Relaxed structures: Hf2TiGeO8

In Hf2TiGeO8, one Ge atom in 4 was replaced by Si or In. All runs used one cell of 48 atoms, in which the atoms and the lattice relaxed.

Hf2TiGeO8 (Cmmm), relaxed in PBEsol (GPAW):
{"group": "Cmmm", "cell": {"a": 6.572, "b": 6.65, "c": 6.178}, "sites": [["Ge", "2d", 0, 0, 0.5], ["Hf", "4l", 0, 0.5, 0.2516], ["O", "4g", 0.2042, 0.5, 0], ["O", "4h", 0.2103, 0.5, 0.5], ["O", "8n", 0, 0.185, 0.2562], ["Ti", "2a", 0, 0, 0]]}

Si substituting for Ge in Hf2TiGeO8 (Cmmm), 1 in 4, relaxed in r2SCAN (VASP):
{"group": "Fmm2", "cell": {"a": 12.303, "b": 13.03, "c": 13.235}, "sites": [["Ge", "4a", 0, 0, 0.7476], ["Ge", "8c", 0, 0.2498, 0.9993], ["Hf", "8d", 0.1235, 0, 0.0052], ["Hf", "8d", 0.1236, 0, 0.5016], ["Hf", "16e", 0.1234, 0.2473, 0.2472], ["O", "8c", 0, 0.1054, 0.9963], ["O", "8c", 0, 0.1056, 0.4991], ["O", "8c", 0, 0.1394, 0.2505], ["O", "8c", 0, 0.1463, 0.7504], ["O", "8d", 0.112, 0, 0.1592], ["O", "8d", 0.1156, 0, 0.3398], ["O", "8d", 0.1206, 0, 0.6565], ["O", "8d", 0.1227, 0, 0.843], ["O", "16e", 0.1207, 0.2487, 0.0916], ["O", "16e", 0.122, 0.2489, 0.4058], ["O", "16e", 0.2486, 0.1482, 0.7493], ["O", "16e", 0.2499, 0.1012, 0.9988], ["Si", "4a", 0, 0, 0.2474], ["Ti", "8b", 0.25, 0.25, 0.4946], ["Ti", "8d", 0.249, 0, 0.2592]]}

Si substituting for Ge in Hf2TiGeO8 (Cmmm), 1 in 4, relaxed in PBEsol (GPAW):
{"group": "Fmm2", "cell": {"a": 12.334, "b": 13.079, "c": 13.277}, "sites": [["Ge", "4a", 0, 0, 0.7478], ["Ge", "8c", 0, 0.2498, 0.0001], ["Hf", "8d", 0.1238, 0, 0.0063], ["Hf", "8d", 0.1238, 0, 0.5029], ["Hf", "16e", 0.1236, 0.2472, 0.2457], ["O", "8c", 0, 0.1052, 0.9957], ["O", "8c", 0, 0.1055, 0.4986], ["O", "8c", 0, 0.1395, 0.2512], ["O", "8c", 0, 0.1464, 0.751], ["O", "8d", 0.1123, 0, 0.1599], ["O", "8d", 0.1163, 0, 0.3401], ["O", "8d", 0.121, 0, 0.6574], ["O", "8d", 0.1229, 0, 0.8432], ["O", "16e", 0.121, 0.2486, 0.091], ["O", "16e", 0.1225, 0.2489, 0.4058], ["O", "16e", 0.2484, 0.1476, 0.7499], ["O", "16e", 0.2499, 0.1018, 0.9982], ["Si", "4a", 0, 0, 0.2476], ["Ti", "8b", 0.25, 0.25, 0.49], ["Ti", "8d", 0.2489, 0, 0.2624]]}

In substituting for Ge in Hf2TiGeO8 (Cmmm), 1 in 4, relaxed in r2SCAN (VASP):
{"group": "Fmmm", "cell": {"a": 12.442, "b": 13.192, "c": 13.347}, "sites": [["Ge", "4a", 0, 0, 0], ["Ge", "8c", 0, 0.25, 0.25], ["Hf", "16n", 0.125, 0, 0.247], ["Hf", "16o", 0.1244, 0.2459, 0], ["In", "4b", 0, 0, 0.5], ["O", "8h", 0, 0.1424, 0], ["O", "8h", 0, 0.1568, 0.5], ["O", "16k", 0.25, 0.1029, 0.25], ["O", "16m", 0, 0.1043, 0.2539], ["O", "16n", 0.1184, 0, 0.0927], ["O", "16n", 0.1403, 0, 0.4006], ["O", "16o", 0.2475, 0.1494, 0.5], ["O", "32p", 0.1207, 0.2475, 0.1577], ["Ti", "8f", 0.25, 0.25, 0.25], ["Ti", "8g", 0.2489, 0, 0.5]]}

In substituting for Ge in Hf2TiGeO8 (Cmmm), 1 in 4, relaxed in PBEsol (GPAW):
{"group": "Fmmm", "cell": {"a": 12.458, "b": 13.24, "c": 13.379}, "sites": [["Ge", "4a", 0, 0, 0], ["Ge", "8c", 0, 0.25, 0.25], ["Hf", "16n", 0.1251, 0, 0.2466], ["Hf", "16o", 0.1246, 0.246, 0], ["In", "4b", 0, 0, 0.5], ["O", "8h", 0, 0.1427, 0], ["O", "8h", 0, 0.1557, 0.5], ["O", "16k", 0.25, 0.1035, 0.25], ["O", "16m", 0, 0.1043, 0.2539], ["O", "16n", 0.1189, 0, 0.0923], ["O", "16n", 0.1405, 0, 0.401], ["O", "16o", 0.2475, 0.1489, 0.5], ["O", "32p", 0.1212, 0.2475, 0.158], ["Ti", "8f", 0.25, 0.25, 0.25], ["Ti", "8g", 0.2483, 0, 0.5]]}
